Computed properties of Ge2ZrSnO6 (Pm)

Ge2ZrSnO6 was built from Pb2ZrSnO6 (Pm; itself made from PbZrO3 by substitution) by replacing Pb by Ge.

Structure relaxed by PBEsol in the program VASP. Also run on that structure: the hybrid PBE0@PBE (GPAW). Relaxed separately: the machine-learned potential SevenNet-l3i5.

Computing times, on virtual CPUs of a shared Intel Xeon server
Method | k-points | One run
PBEsol (VASP) | 6×6×3 | not given
r2SCAN (VASP) | 6×6×3 | not given
PBE0@PBE (GPAW) | 3×3×2 | 2.7 min on 2 CPUs
SevenNet-l3i5 | n/a | under 1 s on 1 CPU
One run is the wall time to compute the 10-atom cell from scratch, at fixed geometry with those k-points, plus any analysis of its bands, orbitals and charges, which differs between methods.

A machine-learned potential finds that this structure, once disturbed, distorts and gains at least 84 meV per atom. The PBE0@PBE k-mesh misses a band edge, which was reached by a step of 0.32 eV along the PBEsol bands.

Method | Band gap (eV) | Formation energy (eV/atom) | Volume per atom (Å³) | Harmonic-mean electron mass (m_e)
PBEsol | 2.26 | −1.883 | 13.70 | 0.724
PBE0@PBE | 4.17 | n/a | n/a | n/a
SevenNet-l3i5 | n/a | −1.757 | 14.44 | n/a

In PBEsol the gap is indirect; the valence edge is mainly O p and Ge s.

At 0 K, SevenNet-l3i5 finds it unstable, with imaginary vibration at the zone centre (down to 220i cm⁻¹).

data_Ge2ZrSnO6
_symmetry_space_group_name_H-M 'Pm'
_symmetry_Int_Tables_number 6
_cell_length_a 4.158
_cell_length_b 3.985
_cell_length_c 8.277
_cell_angle_alpha 90
_cell_angle_beta 92.04
_cell_angle_gamma 90
loop_
_atom_site_label
_atom_site_fract_x
_atom_site_fract_y
_atom_site_fract_z
O1 0.5933 0.5 0.9821
O2 0.0323 0.5 0.6986
O3 0.5976 0 0.7104
O4 0.5631 0.5 0.4905
O5 0.0248 0.5 0.2145
O6 0.579 0 0.2045
Zr1 0.4966 0.5 0.2515
Sn1 0.513 0.5 0.7442
Ge1 0.9226 0 0.5526
Ge2 0.8916 0 0.0441